Relaxed structures: PbFe2TiO6

Biaxial strain was applied to PbFe2TiO6 in the (0001) plane. Positive strain is tensile. Indices refer to the conventional cell of the ordered crystal (R3). The atoms and the rest of the lattice relaxed, so that the only stress is the imposed one.

PbFe2TiO6 (R3), -0.5% biaxial strain in the (0001) plane, spin-polarized, relaxed in PBEsol (GPAW):
{"group": "R3", "cell": {"a": 5.242, "c": 14.119}, "sites": [["Fe", "3a", 0, 0, 0.2236], ["Fe", "3a", 0, 0, 0.7114], ["O", "9b", 0.0074, 0.3348, 0.2916], ["O", "9b", 0.1241, 0.768, 0.7819], ["Pb", "3a", 0, 0, 0.4835], ["Ti", "3a", 0, 0, 0.0148]]}

PbFe2TiO6 (R3), +0.5% biaxial strain in the (0001) plane, spin-polarized, relaxed in PBEsol (GPAW):
{"group": "R3", "cell": {"a": 5.295, "c": 13.978}, "sites": [["Fe", "3a", 0, 0, 0.2239], ["Fe", "3a", 0, 0, 0.7129], ["O", "9b", 0.0063, 0.3338, 0.2916], ["O", "9b", 0.1213, 0.7637, 0.7818], ["Pb", "3a", 0, 0, 0.4829], ["Ti", "3a", 0, 0, 0.014]]}

PbFe2TiO6 (R3), +1% biaxial strain in the (0001) plane, spin-polarized, relaxed in PBEsol (GPAW):
{"group": "R3", "cell": {"a": 5.321, "c": 13.91}, "sites": [["Fe", "3a", 0, 0, 0.2241], ["Fe", "3a", 0, 0, 0.7136], ["O", "9b", 0.0001, 0.3391, 0.9582], ["O", "9b", 0.1199, 0.7617, 0.7817], ["Pb", "3a", 0, 0, 0.4827], ["Ti", "3a", 0, 0, 0.0136]]}

PbFe2TiO6 (R3), +1% biaxial strain in the (0001) plane, other dimensions held, spin-polarized, relaxed in PBEsol (GPAW):
{"group": "R3", "cell": {"a": 5.321, "c": 14.048}, "sites": [["Fe", "3a", 0, 0, 0.2239], ["Fe", "3a", 0, 0, 0.7135], ["O", "9b", 0.0008, 0.3388, 0.9583], ["O", "9b", 0.1204, 0.7623, 0.7813], ["Pb", "3a", 0, 0, 0.4837], ["Ti", "3a", 0, 0, 0.014]]}
